Relaxed structures: Ba3InSe4Br

In Ba3InSe4Br, one Br atom in 4 was replaced by S, Cl or I. All runs used one cell of 36 atoms, in which the atoms and the lattice relaxed.

Ba3InSe4Br (Fmmm), relaxed in r2SCAN:
{"group": "Fmmm", "cell": {"a": 12.367, "b": 12.368, "c": 15.068}, "sites": [["Ba", "8f", 0.25, 0.25, 0.25], ["Ba", "8g", 0.1517, 0, 0], ["Ba", "8h", 0, 0.1517, 0.5], ["Br", "8e", 0.25, 0.25, 0], ["In", "8i", 0, 0, 0.25], ["Se", "16m", 0, 0.1599, 0.142], ["Se", "16n", 0.1599, 0, 0.358]]}

Ba3InSe4Br (Fmmm), relaxed in PBEsol:
{"group": "Fmmm", "cell": {"a": 12.132, "b": 12.134, "c": 14.88}, "sites": [["Ba", "8f", 0.25, 0.25, 0.25], ["Ba", "8g", 0.15, 0, 0], ["Ba", "8h", 0, 0.1499, 0.5], ["Br", "8e", 0.25, 0.25, 0], ["In", "8i", 0, 0, 0.25], ["Se", "16m", 0, 0.1627, 0.1416], ["Se", "16n", 0.1627, 0, 0.3584]]}

Ba3InSe4Br (Fmmm), relaxed in r2SCAN+D3(BJ)-ATM:
{"group": "Fmmm", "cell": {"a": 12.284, "b": 12.285, "c": 15.006}, "sites": [["Ba", "8f", 0.25, 0.25, 0.25], ["Ba", "8g", 0.151, 0, 0], ["Ba", "8h", 0, 0.1509, 0.5], ["Br", "8e", 0.25, 0.25, 0], ["In", "8i", 0, 0, 0.25], ["Se", "16m", 0, 0.1609, 0.1421], ["Se", "16n", 0.1609, 0, 0.3579]]}

S substituting for Br in Ba3InSe4Br (Fmmm), 1 in 4, relaxed in r2SCAN:
{"group": "C2/m", "cell": {"a": 12.306, "b": 15.113, "c": 12.349, "beta": 90.07}, "sites": [["Ba", "4g", 0, 0.2306, 0], ["Ba", "4h", 0, 0.2501, 0.5], ["Ba", "4i", 0.0954, 0, 0.2399], ["Ba", "4i", 0.0973, 0.5, 0.7521], ["Ba", "4i", 0.2414, 0, 0.9041], ["Ba", "4i", 0.2499, 0.5, 0.4026], ["Br", "2b", 0, 0.5, 0], ["Br", "2c", 0, 0, 0.5], ["Br", "2d", 0, 0.5, 0.5], ["In", "8j", 0.2488, 0.2495, 0.251], ["S", "2a", 0, 0, 0], ["Se", "8j", 0.0899, 0.1435, 0.7467], ["Se", "8j", 0.0903, 0.3578, 0.2522], ["Se", "8j", 0.2493, 0.3566, 0.9105], ["Se", "8j", 0.2499, 0.3587, 0.5906]]}

S substituting for Br in Ba3InSe4Br (Fmmm), 1 in 4, relaxed in PBEsol:
{"group": "C2/m", "cell": {"a": 12.066, "b": 14.922, "c": 12.105, "beta": 90.07}, "sites": [["Ba", "4g", 0, 0.2311, 0], ["Ba", "4h", 0, 0.25, 0.5], ["Ba", "4i", 0.0976, 0, 0.24], ["Ba", "4i", 0.0992, 0.5, 0.7519], ["Ba", "4i", 0.2412, 0, 0.9019], ["Ba", "4i", 0.2498, 0.5, 0.4005], ["Br", "2b", 0, 0.5, 0], ["Br", "2c", 0, 0, 0.5], ["Br", "2d", 0, 0.5, 0.5], ["In", "8j", 0.2489, 0.2494, 0.2507], ["S", "2a", 0, 0, 0], ["Se", "8j", 0.0869, 0.1429, 0.7465], ["Se", "8j", 0.0872, 0.3581, 0.2517], ["Se", "8j", 0.2489, 0.3572, 0.9137], ["Se", "8j", 0.2498, 0.1408, 0.4123]]}

S substituting for Br in Ba3InSe4Br (Fmmm), 1 in 4, relaxed in r2SCAN+D3(BJ)-ATM:
{"group": "C2/m", "cell": {"a": 12.22, "b": 15.05, "c": 12.259, "beta": 90.08}, "sites": [["Ba", "4g", 0, 0.2331, 0], ["Ba", "4h", 0, 0.2497, 0.5], ["Ba", "4i", 0.0964, 0, 0.2398], ["Ba", "4i", 0.0981, 0.5, 0.7519], ["Ba", "4i", 0.2411, 0, 0.9032], ["Ba", "4i", 0.2499, 0.5, 0.4015], ["Br", "2b", 0, 0.5, 0], ["Br", "2c", 0, 0, 0.5], ["Br", "2d", 0, 0.5, 0.5], ["In", "8j", 0.249, 0.2495, 0.251], ["S", "2a", 0, 0, 0], ["Se", "8j", 0.0887, 0.1436, 0.7462], ["Se", "8j", 0.0892, 0.3576, 0.251], ["Se", "8j", 0.2484, 0.3564, 0.9116], ["Se", "8j", 0.2498, 0.1414, 0.4105]]}

S substituting for Br in Ba3InSe4Br (Fmmm), 1 in 4, relaxed in HSE06 (doubtful: a missing or small moment may come from starting with too little spin, or none):
{"group": "C2/m", "cell": {"a": 12.314, "b": 15.089, "c": 12.362, "beta": 90.08}, "sites": [["Ba", "4g", 0, 0.2251, 0], ["Ba", "4h", 0, 0.2513, 0.5], ["Ba", "4i", 0.0944, 0, 0.2398], ["Ba", "4i", 0.0967, 0.5, 0.7528], ["Ba", "4i", 0.2418, 0, 0.9047], ["Ba", "4i", 0.2499, 0, 0.5963], ["Br", "2b", 0, 0.5, 0], ["Br", "2c", 0, 0, 0.5], ["Br", "2d", 0, 0.5, 0.5], ["In", "8j", 0.2483, 0.2495, 0.2509], ["S", "2a", 0, 0, 0], ["Se", "8j", 0.0906, 0.1434, 0.7471], ["Se", "8j", 0.0908, 0.3582, 0.2539], ["Se", "8j", 0.249, 0.1432, 0.09], ["Se", "8j", 0.2498, 0.359, 0.5915]]}

Cl substituting for Br in Ba3InSe4Br (Fmmm), 1 in 4, relaxed in r2SCAN:
{"group": "C2/m", "cell": {"a": 12.319, "b": 15.103, "c": 12.318, "beta": 90.01}, "sites": [["Ba", "4g", 0, 0.2508, 0], ["Ba", "4h", 0, 0.2498, 0.5], ["Ba", "4i", 0.0967, 0, 0.2454], ["Ba", "4i", 0.0987, 0.5, 0.7502], ["Ba", "4i", 0.2454, 0, 0.9028], ["Ba", "4i", 0.2498, 0, 0.5982], ["Br", "2b", 0, 0.5, 0], ["Br", "2c", 0, 0, 0.5], ["Br", "2d", 0, 0.5, 0.5], ["Cl", "2a", 0, 0, 0], ["In", "8j", 0.2494, 0.25, 0.2498], ["Se", "8j", 0.0893, 0.1429, 0.7511], ["Se", "8j", 0.0903, 0.3587, 0.2496], ["Se", "8j", 0.2486, 0.1423, 0.0892], ["Se", "8j", 0.2495, 0.1419, 0.4096]]}

Cl substituting for Br in Ba3InSe4Br (Fmmm), 1 in 4, relaxed in PBEsol:
{"group": "C2/m", "cell": {"a": 12.085, "b": 14.923, "c": 12.083, "beta": 90.0}, "sites": [["Ba", "4g", 0, 0.2519, 0], ["Ba", "4h", 0, 0.2497, 0.5], ["Ba", "4i", 0.0985, 0, 0.7548], ["Ba", "4i", 0.1005, 0.5, 0.2499], ["Ba", "4i", 0.245, 0, 0.0989], ["Ba", "4i", 0.2497, 0, 0.4], ["Br", "2b", 0, 0.5, 0], ["Br", "2c", 0, 0, 0.5], ["Br", "2d", 0, 0.5, 0.5], ["Cl", "2a", 0, 0, 0], ["In", "8j", 0.2494, 0.25, 0.7502], ["Se", "8j", 0.0862, 0.1427, 0.2494], ["Se", "8j", 0.0876, 0.3593, 0.7506], ["Se", "8j", 0.2492, 0.1414, 0.5875], ["Se", "8j", 0.2492, 0.142, 0.9138]]}

Cl substituting for Br in Ba3InSe4Br (Fmmm), 1 in 4, relaxed in r2SCAN+D3(BJ)-ATM:
{"group": "C2/m", "cell": {"a": 12.237, "b": 15.043, "c": 12.236, "beta": 90.01}, "sites": [["Ba", "4g", 0, 0.251, 0], ["Ba", "4h", 0, 0.25, 0.5], ["Ba", "4i", 0.0975, 0, 0.7546], ["Ba", "4i", 0.0995, 0.5, 0.2498], ["Ba", "4i", 0.2454, 0, 0.0979], ["Ba", "4i", 0.2497, 0, 0.4009], ["Br", "2b", 0, 0.5, 0], ["Br", "2c", 0, 0, 0.5], ["Br", "2d", 0, 0.5, 0.5], ["Cl", "2a", 0, 0, 0], ["In", "8j", 0.2494, 0.25, 0.7502], ["Se", "8j", 0.0882, 0.1431, 0.2489], ["Se", "8j", 0.0893, 0.3586, 0.7503], ["Se", "8j", 0.2487, 0.1424, 0.9118], ["Se", "8j", 0.2494, 0.142, 0.5894]]}

Cl substituting for Br in Ba3InSe4Br (Fmmm), 1 in 4, relaxed in HSE06:
{"group": "C2/m", "cell": {"a": 12.317, "b": 15.077, "c": 12.317, "beta": 90.0}, "sites": [["Ba", "4g", 0, 0.2512, 0], ["Ba", "4h", 0, 0.2497, 0.5], ["Ba", "4i", 0.0964, 0, 0.2453], ["Ba", "4i", 0.0983, 0.5, 0.7502], ["Ba", "4i", 0.2453, 0, 0.9032], ["Ba", "4i", 0.2498, 0, 0.5978], ["Br", "2b", 0, 0.5, 0], ["Br", "2c", 0, 0, 0.5], ["Br", "2d", 0, 0.5, 0.5], ["Cl", "2a", 0, 0, 0], ["In", "8j", 0.2494, 0.25, 0.2498], ["Se", "8j", 0.0897, 0.1427, 0.751], ["Se", "8j", 0.0909, 0.359, 0.2496], ["Se", "8j", 0.2489, 0.1421, 0.0896], ["Se", "8j", 0.2495, 0.1416, 0.4091]]}

I substituting for Br in Ba3InSe4Br (Fmmm), 1 in 4, relaxed in r2SCAN:
{"group": "C2/m", "cell": {"a": 12.451, "b": 15.026, "c": 12.449, "beta": 90.01}, "sites": [["Ba", "4g", 0, 0.2531, 0], ["Ba", "4h", 0, 0.2494, 0.5], ["Ba", "4i", 0.0973, 0.5, 0.7491], ["Ba", "4i", 0.1007, 0, 0.2565], ["Ba", "4i", 0.244, 0.5, 0.1], ["Ba", "4i", 0.2498, 0.5, 0.4019], ["Br", "2b", 0, 0.5, 0], ["Br", "2c", 0, 0, 0.5], ["Br", "2d", 0, 0.5, 0.5], ["I", "2a", 0, 0, 0], ["In", "8j", 0.2487, 0.25, 0.7496], ["Se", "8j", 0.0905, 0.3571, 0.2498], ["Se", "8j", 0.0911, 0.1408, 0.7467], ["Se", "8j", 0.246, 0.3584, 0.9083], ["Se", "8j", 0.2493, 0.358, 0.5899]]}

I substituting for Br in Ba3InSe4Br (Fmmm), 1 in 4, relaxed in PBEsol:
{"group": "C2/m", "cell": {"a": 12.212, "b": 14.831, "c": 12.209, "beta": 90.0}, "sites": [["Ba", "4g", 0, 0.2516, 0], ["Ba", "4h", 0, 0.2498, 0.5], ["Ba", "4i", 0.0992, 0.5, 0.7494], ["Ba", "4i", 0.1025, 0, 0.2565], ["Ba", "4i", 0.2438, 0.5, 0.1017], ["Ba", "4i", 0.2497, 0.5, 0.4001], ["Br", "2b", 0, 0.5, 0], ["Br", "2c", 0, 0, 0.5], ["Br", "2d", 0, 0.5, 0.5], ["I", "2a", 0, 0, 0], ["In", "8j", 0.2488, 0.25, 0.7497], ["Se", "8j", 0.0873, 0.3574, 0.2503], ["Se", "8j", 0.0884, 0.1402, 0.7478], ["Se", "8j", 0.2473, 0.359, 0.9113], ["Se", "8j", 0.249, 0.3583, 0.5869]]}

I substituting for Br in Ba3InSe4Br (Fmmm), 1 in 4, relaxed in r2SCAN+D3(BJ)-ATM:
{"group": "C2/m", "cell": {"a": 12.366, "b": 14.964, "c": 12.365, "beta": 90.01}, "sites": [["Ba", "4g", 0, 0.2523, 0], ["Ba", "4h", 0, 0.2494, 0.5], ["Ba", "4i", 0.0982, 0.5, 0.7492], ["Ba", "4i", 0.1014, 0, 0.2565], ["Ba", "4i", 0.2439, 0.5, 0.1007], ["Ba", "4i", 0.2496, 0.5, 0.4011], ["Br", "2b", 0, 0.5, 0], ["Br", "2c", 0, 0, 0.5], ["Br", "2d", 0, 0.5, 0.5], ["I", "2a", 0, 0, 0], ["In", "8j", 0.2489, 0.25, 0.7496], ["Se", "8j", 0.0892, 0.3569, 0.25], ["Se", "8j", 0.0902, 0.141, 0.7471], ["Se", "8j", 0.2467, 0.3582, 0.9094], ["Se", "8j", 0.2494, 0.3577, 0.5888]]}

I substituting for Br in Ba3InSe4Br (Fmmm), 1 in 4, relaxed in HSE06:
{"group": "C2/m", "cell": {"a": 12.446, "b": 14.998, "c": 12.445, "beta": 90.01}, "sites": [["Ba", "4g", 0, 0.2536, 0], ["Ba", "4h", 0, 0.2487, 0.5], ["Ba", "4i", 0.097, 0.5, 0.749], ["Ba", "4i", 0.1003, 0, 0.2563], ["Ba", "4i", 0.2442, 0.5, 0.0996], ["Ba", "4i", 0.2496, 0.5, 0.4022], ["Br", "2b", 0, 0.5, 0], ["Br", "2c", 0, 0, 0.5], ["Br", "2d", 0, 0.5, 0.5], ["I", "2a", 0, 0, 0], ["In", "8j", 0.2487, 0.25, 0.7496], ["Se", "8j", 0.0909, 0.3574, 0.2494], ["Se", "8j", 0.0917, 0.1404, 0.7465], ["Se", "8j", 0.2458, 0.3587, 0.9078], ["Se", "8j", 0.2497, 0.3582, 0.5904]]}
